Relaxed structures: PtSb2

One point defect at a time was put into PtSb2: Sb vacancy; Pt vacancy; N interstitial. The perfect cell has 24 atoms. Its lattice was held, and the atoms relaxed.

A neutral Sb vacancy in PtSb2 (Pa-3), 24-atom cell, relaxed in r2SCAN:
{"group": "R3", "cell": {"a": 9.197, "c": 22.529}, "sites": [["Pt", "3a", 0, 0, 0.001], ["Pt", "3a", 0, 0, 0.5012], ["Pt", "9b", 0.0033, 0.5032, 0.5002], ["Pt", "9b", 0.0085, 0.5013, 0.0001], ["Sb", "3a", 0, 0, 0.1875], ["Sb", "3a", 0, 0, 0.3135], ["Sb", "3a", 0, 0, 0.7995], ["Sb", "9b", 0.0012, 0.7535, 0.5652], ["Sb", "9b", 0.0022, 0.248, 0.9375], ["Sb", "9b", 0.0819, 0.6719, 0.729], ["Sb", "9b", 0.0866, 0.4155, 0.1047]]}

A neutral Sb vacancy in PtSb2 (Pa-3), 24-atom cell, relaxed in PBE:
{"group": "R3", "cell": {"a": 9.267, "c": 22.699}, "sites": [["Pt", "3a", 0, 0, 0.0012], ["Pt", "3a", 0, 0, 0.5012], ["Pt", "9b", 0.0037, 0.5037, 0.5002], ["Pt", "9b", 0.0077, 0.5008, 0.0002], ["Sb", "3a", 0, 0, 0.1872], ["Sb", "3a", 0, 0, 0.3138], ["Sb", "3a", 0, 0, 0.7988], ["Sb", "9b", 0.0005, 0.7529, 0.5651], ["Sb", "9b", 0.003, 0.2483, 0.9377], ["Sb", "9b", 0.0822, 0.6728, 0.7289], ["Sb", "9b", 0.0863, 0.4156, 0.1048]]}

A neutral Pt vacancy in PtSb2 (Pa-3), 24-atom cell, relaxed in r2SCAN:
{"group": "R-3", "cell": {"a": 9.197, "c": 22.529}, "sites": [["Pt", "3a", 0, 0, 0], ["Pt", "9d", 0, 0.5, 0.5], ["Pt", "9e", 0, 0.5, 0], ["Sb", "6c", 0, 0, 0.1881], ["Sb", "6c", 0, 0, 0.3125], ["Sb", "18f", 0.0033, 0.7508, 0.0628], ["Sb", "18f", 0.0042, 0.248, 0.442]]}

A neutral Pt vacancy in PtSb2 (Pa-3), 24-atom cell, relaxed in PBE:
{"group": "R-3", "cell": {"a": 9.267, "c": 22.699}, "sites": [["Pt", "3a", 0, 0, 0], ["Pt", "9d", 0, 0.5, 0.5], ["Pt", "9e", 0, 0.5, 0], ["Sb", "6c", 0, 0, 0.1878], ["Sb", "6c", 0, 0, 0.3128], ["Sb", "18f", 0.0031, 0.7507, 0.0629], ["Sb", "18f", 0.006, 0.2471, 0.4423]]}

A neutral N interstitial in PtSb2 (Pa-3), 24-atom cell, relaxed in r2SCAN:
25
Lattice="-6.5036 -6.5036 0 6.5036 0 6.5036 0 6.5036 6.5036" pbc="T T T"
Sb -2.018 -1.285 0.946
Sb -4.067 -4.11 2.427
Sb 0.875 -0.83 2.462
Pt -0.006 3.199 3.228
Pt 3.284 -0.012 3.321
Sb -2.444 -2.444 4.026
Sb -0.821 0.775 4.037
Sb -4.007 0.74 5.621
Sb 0.832 -2.498 5.703
Sb 2.38 0.867 5.744
Sb 0.818 3.993 5.657
Pt -3.269 -3.207 6.473
Pt -6.381 -0.072 6.466
Pt 0.001 -0.064 6.481
Pt -3.242 3.13 6.459
Sb -0.835 -4.141 7.276
Sb -2.42 -0.841 7.341
Sb -0.769 2.321 7.32
N 3.437 0.358 7.399
Sb 0.773 -0.859 8.929
Sb 2.43 2.531 8.95
Pt 3.193 0.045 9.673
Pt 0.006 3.233 9.766
Sb -0.789 0.794 10.598
Sb 4.099 4.065 10.594

A neutral N interstitial in PtSb2 (Pa-3), 24-atom cell, relaxed in PBE:
25
Lattice="-6.5527 -6.5527 0 6.5527 0 6.5527 0 6.5527 6.5527" pbc="T T T"
Sb -2.035 -1.295 0.974
Sb -4.109 -4.148 2.437
Sb 0.889 -0.84 2.477
Pt -0.014 3.216 3.25
Pt 3.312 -0.01 3.35
Sb -2.467 -2.466 4.062
Sb -0.83 0.777 4.076
Sb 0.832 -2.522 5.741
Sb -4.036 0.744 5.652
Sb 0.815 4.02 5.696
Sb 2.392 0.879 5.781
Pt -3.297 -3.224 6.522
Pt -6.426 -0.073 6.516
Pt 0.004 -0.076 6.532
Pt -3.277 3.159 6.505
Sb -0.858 -4.188 7.338
Sb -2.433 -0.85 7.407
Sb -0.788 2.327 7.38
N 3.525 0.43 7.461
Sb 0.785 -0.879 8.993
Sb 2.44 2.553 9.011
Pt 3.226 0.036 9.728
Pt -0.002 3.26 9.835
Sb -0.791 0.804 10.681
Sb 4.132 4.099 10.68
